Relaxed structures: CaOF

In CaOF, every F atom was replaced by Cl or Br. Each began in the structure of CaOF, and the atoms and the lattice relaxed within its symmetry.

CaOF (C2/m), relaxed in PBEsol (VASP):
{"group": "C2/m", "cell": {"a": 6.377, "b": 3.923, "c": 6.263, "beta": 97.75}, "sites": [["Ca", "4i", 0.204, 0, 0.2545], ["F", "4i", 0.1577, 0, 0.871], ["O", "4i", 0.0711, 0.5, 0.4149]]}

CaOF (C2/m), relaxed in N12 (VASP):
{"group": "C2/m", "cell": {"a": 6.375, "b": 3.888, "c": 6.262, "beta": 97.93}, "sites": [["Ca", "4i", 0.2044, 0, 0.2543], ["F", "4i", 0.1561, 0, 0.8711], ["O", "4i", 0.0711, 0.5, 0.4163]]}

CaOF (C2/m), relaxed in optB88-vdW (SIESTA):
{"group": "C2/m", "cell": {"a": 6.438, "b": 3.968, "c": 6.32, "beta": 97.74}, "sites": [["Ca", "4i", 0.2035, 0, 0.2542], ["F", "4i", 0.1581, 0, 0.8717], ["O", "4i", 0.0722, 0.5, 0.4132]]}

CaOCl (C2/m), relaxed in PBEsol (VASP) (doubtful: two programs disagree under PBEsol):
{"group": "C2/m", "cell": {"a": 6.483, "b": 4.054, "c": 9.175, "beta": 95.55}, "sites": [["Ca", "4i", 0.2169, 0, 0.3349], ["Cl", "4i", 0.1561, 0, 0.8248], ["O", "4i", 0.0714, 0.5, 0.4399]]}

CaOCl (C2/m), relaxed in optB88-vdW (SIESTA):
{"group": "C2/m", "cell": {"a": 6.527, "b": 4.098, "c": 8.921, "beta": 95.83}, "sites": [["Ca", "4i", 0.2141, 0, 0.3284], ["Cl", "4i", 0.1603, 0, 0.838], ["O", "4i", 0.0722, 0.5, 0.4359]]}

CaOBr (C2/m), relaxed in PBEsol (VASP) (doubtful: two programs disagree under PBEsol):
{"group": "C2/m", "cell": {"a": 6.56, "b": 4.107, "c": 10.415, "beta": 98.23}, "sites": [["Br", "4i", 0.1824, 0, 0.8065], ["Ca", "4i", 0.2071, 0, 0.3553], ["O", "4i", 0.0662, 0.5, 0.446]]}

CaOBr (C2/m), relaxed in optB88-vdW (SIESTA):
{"group": "C2/m", "cell": {"a": 6.605, "b": 4.15, "c": 9.588, "beta": 95.29}, "sites": [["Br", "4i", 0.1599, 0, 0.8349], ["Ca", "4i", 0.2168, 0, 0.3425], ["O", "4i", 0.0718, 0.5, 0.4394]]}
